Relaxed structures: Co2Ge

In Co2Ge, every Co atom was replaced by Ni, Pd or Pt. Each began in the structure of Co2Ge, and the atoms and the lattice relaxed within its symmetry.

Co2Ge (Pnma), spin-polarized, relaxed in PBE (VASP):
{"group": "Pnma", "cell": {"a": 5.038, "b": 3.836, "c": 7.214}, "sites": [["Co", "4c", 0.0368, 0.75, 0.7784], ["Co", "4c", 0.1746, 0.75, 0.4373], ["Ge", "4c", 0.2037, 0.75, 0.106]]}

Pd2Ge (Pnma), relaxed in PBE (VASP):
{"group": "Pnma", "cell": {"a": 6.523, "b": 3.762, "c": 7.618}, "sites": [["Ge", "4c", 0.2495, 0.75, 0.1258], ["Pd", "4c", 0.0342, 0.75, 0.839], ["Pd", "4c", 0.1382, 0.75, 0.4305]]}

Pt2Ge (Pnma), relaxed in PBE (VASP):
{"group": "Pnma", "cell": {"a": 6.759, "b": 3.485, "c": 8.145}, "sites": [["Ge", "4c", 0.2467, 0.75, 0.1135], ["Pt", "4c", 0.0446, 0.75, 0.8545], ["Pt", "4c", 0.1127, 0.75, 0.395]]}

Pt2Ge (Pnma), relaxed in r2SCAN (GPAW):
{"group": "Pnma", "cell": {"a": 6.637, "b": 3.541, "c": 8.009}, "sites": [["Ge", "4c", 0.2475, 0.75, 0.1124], ["Pt", "4c", 0.0378, 0.75, 0.8545], ["Pt", "4c", 0.1162, 0.75, 0.3967]]}

Pt2Ge (Pnma), held on the lattice of Co2Ge, relaxed in PBE (VASP):
{"group": "Pnma", "cell": {"a": 5.038, "b": 3.836, "c": 7.214}, "sites": [["Ge", "4c", 0.1985, 0.75, 0.109], ["Pt", "4c", 0.0411, 0.75, 0.7976], ["Pt", "4c", 0.1629, 0.75, 0.434]]}
